Crystal record: CuAgCdSnS4 (I-4)

This crystal was derived from Cu2HgSnS4 (I-42m) by replacing 50% of the Cu by Ag in an ordered pattern, then replacing Hg by Cd.

Method
The geometry is from r2SCAN (our DFT code, 500 eV cutoff) under symmetry constraints. Values from the hybrid HSE06 (our DFT code) and PBEsol (our DFT code) follow a separate relaxation.

Computing times, on virtual CPUs of a shared AMD EPYC server
Method | k-points | One run
r2SCAN (our DFT code) | 6×6×6 | 86 s on 1 CPU
PBEsol (our DFT code) | 6×6×6 | 44 s on 1 CPU
mBJ (VASP) | 6×6×6 | not given
M05-2X (VASP) | 3×3×3 | not given
HSE06 (our DFT code) | 3×3×3 | 48 s on 1 CPU
One run is the wall time to compute the 8-atom cell from scratch, at fixed geometry with those k-points, plus any analysis of its bands, orbitals and charges, which differs between methods. Semilocal runs correct the energies, forces and stresses of HSE06 (our DFT code) for a coarse k-mesh, and a single run's time leaves them out.

The formation energy's elemental references include the S8 molecule. The HSE06 k-mesh is coarse, which can put its gap about 0.1 eV off.

Structure
data_CuAgCdSnS4
_symmetry_space_group_name_H-M 'I-4'
_symmetry_Int_Tables_number 82
_cell_length_a 5.72
_cell_length_b 5.72
_cell_length_c 11.141
_cell_angle_alpha 90
_cell_angle_beta 90
_cell_angle_gamma 90
loop_
_atom_site_label
_atom_site_fract_x
_atom_site_fract_y
_atom_site_fract_z
S1 0.2411 0.2784 0.1309
Ag1 0.5 0 0.25
Cu1 0 0.5 0.25
Sn1 0 0 0.5
Cd1 0 0 0

Stability
At 0 K, r2SCAN finds no imaginary vibration at the zone centre.

Properties
Band gap (eV): r2SCAN gives 0.33, HSE06 gives 1.19, PBEsol gives 0.00
Formation energy (eV/atom): r2SCAN gives −0.511, HSE06 gives −0.500, PBEsol gives −0.405
Volume per atom (Å³): r2SCAN gives 22.78, HSE06 gives 23.06, PBEsol gives 22.15
Bulk modulus (GPa): PBEsol gives 68
Harmonic-mean electron mass (m_e): r2SCAN gives 0.083, HSE06 gives 0.154
Harmonic-mean hole mass (m_e): r2SCAN gives 0.24, HSE06 gives 0.39

In r2SCAN the valence edge is mainly S p and Cu d. M05-2X typically makes a semiconductor's gap 2.1 eV too wide. The hybrid M05-2X in the program VASP disagrees on the band gap, giving 3.63 eV. GAM in the program VASP disagrees on the bulk modulus, giving 47 GPa.